Relaxed structures: VSnS2Se2

In a sheet of VSnS2Se2, every Sn atom was replaced by Zr, Hf or Pt. Each began in the structure of VSnS2Se2, and the atoms and the in-plane lattice relaxed within its symmetry.

A sheet of VSnS2Se2, spin-polarized, unstable to distortion according to a learned potential, relaxed in PBE (GPAW):
6
Lattice="6.4986 0 0 0 3.4776 0 0 0 16.192" pbc="T T F"
Se 5.193 1.739 6.469
S 2.244 0 6.757
Sn 0 0 8.096
V 3.249 1.739 8.096
S 4.254 0 9.435
Se 1.306 1.739 9.723

A sheet of VSnS2Se2, spin-polarized, unstable to distortion according to a learned potential, relaxed in PW91 (SIESTA):
6
Lattice="6.5349 0 0 0 3.4925 0 0 0 16.192" pbc="T T F"
Se 5.211 1.746 6.439
S 2.264 0 6.746
Sn 0 0 8.096
V 3.267 1.746 8.096
S 4.271 0 9.446
Se 1.324 1.746 9.752

A sheet of VZrS2Se2, spin-polarized, relaxed in PBE (GPAW):
6
Lattice="6.1138 0 0 0 3.5164 0 0 0 16.3158" pbc="T T F"
Se 5.005 1.758 6.489
S 2.137 0 6.777
Zr 0 0 8.158
V 3.057 1.758 8.158
S 3.977 0 9.539
Se 1.109 1.758 9.827

A sheet of VZrS2Se2, spin-polarized, relaxed in PW91 (SIESTA):
6
Lattice="6.1418 0 0 0 3.5399 0 0 0 16.3158" pbc="T T F"
Se 5.04 1.77 6.479
S 2.143 0 6.777
Zr 0 0 8.158
V 3.071 1.77 8.158
S 3.999 0 9.538
Se 1.102 1.77 9.836

A sheet of VHfS2Se2, spin-polarized, relaxed in PBE (GPAW):
6
Lattice="6.1095 0 0 0 3.5111 0 0 0 16.3093" pbc="T T F"
Se 5.016 1.756 6.496
S 2.123 0 6.778
Hf 0 0 8.155
V 3.055 1.756 8.155
S 3.986 0 9.532
Se 1.093 1.756 9.813

A sheet of VHfS2Se2, spin-polarized, relaxed in PW91 (SIESTA):
6
Lattice="6.1224 0 0 0 3.526 0 0 0 16.3093" pbc="T T F"
Se 5.041 1.763 6.488
S 2.12 0 6.776
Hf 0 0 8.155
V 3.061 1.763 8.155
S 4.003 0 9.533
Se 1.082 1.763 9.821

A sheet of VPtS2Se2, spin-polarized, unstable to distortion according to a learned potential, relaxed in PBE (GPAW):
6
Lattice="6.1695 0 0 0 3.4582 0 0 0 16.2545" pbc="T T F"
Se 5.122 1.729 6.615
S 2.033 0 6.832
Pt 0 0 8.127
V 3.085 1.729 8.127
S 4.136 0 9.422
Se 1.047 1.729 9.639

A sheet of VPtS2Se2, spin-polarized, unstable to distortion according to a learned potential, relaxed in PW91 (SIESTA):
6
Lattice="6.1653 0 0 0 3.4624 0 0 0 16.2545" pbc="T T F"
Se 5.113 1.731 6.572
S 2.034 0 6.817
Pt 0 0 8.127
V 3.083 1.731 8.127
S 4.131 0 9.437
Se 1.052 1.731 9.683

A sheet of VPtS2Se2, held on the lattice of VSnS2Se2, spin-polarized, relaxed in PBE (GPAW):
6
Lattice="6.4974 0 0 0 3.4784 0 0 0 16.192" pbc="T T F"
Se 5.374 1.739 6.636
S 2.105 0 6.879
Pt 0 0 8.096
V 3.249 1.739 8.096
S 4.392 0 9.313
Se 1.123 1.739 9.556

A sheet of VPtS2Se2, held on the lattice of VSnS2Se2, spin-polarized, relaxed in PW91 (SIESTA):
6
Lattice="6.5347 0 0 0 3.4925 0 0 0 16.192" pbc="T T F"
Se 5.398 1.746 6.599
S 2.116 0 6.873
Pt 0 0 8.096
V 3.267 1.746 8.096
S 4.419 0 9.319
Se 1.136 1.746 9.593
